Relaxed structures: Zr3Si3N8

The amount of S in Zr3Si3N8 was varied, by putting it in place of one N atom (next to 3 Zr) in cells of 28 and 14 atoms. In each cell the atoms and the lattice relaxed.

S substituting for N (next to 3 Zr) in Zr3Si3N8 (R3), 6.25% S, spin-polarized, relaxed in PBEsol (VASP):
{"group": "R3", "cell": {"a": 9.378, "c": 13.375}, "sites": [["N", "3a", 0, 0, 0.0093], ["N", "3a", 0, 0, 0.2175], ["N", "3a", 0, 0, 0.703], ["N", "9b", 0.0222, 0.4778, 0.7845], ["N", "9b", 0.0228, 0.5909, 0.9854], ["N", "9b", 0.0327, 0.5657, 0.4841], ["N", "9b", 0.1144, 0.3395, 0.6179], ["S", "3a", 0, 0, 0.4723], ["Si", "9b", 0.0377, 0.8299, 0.2014], ["Si", "9b", 0.0591, 0.8405, 0.6925], ["Zr", "9b", 0.0377, 0.463, 0.1282], ["Zr", "9b", 0.1008, 0.558, 0.6387]]}

S substituting for N (next to 3 Zr) in Zr3Si3N8 (R3), 12.5% S, relaxed in PBEsol (VASP):
{"group": "R3", "cell": {"a": 9.287, "c": 6.717}, "sites": [["N", "3a", 0, 0, 0.5271], ["N", "9b", 0.0117, 0.4397, 0.0456], ["N", "9b", 0.1463, 0.7858, 0.7853], ["S", "3a", 0, 0, 0.8867], ["Si", "9b", 0.0678, 0.2237, 0.6149], ["Zr", "9b", 0.0859, 0.5362, 0.7496]]}
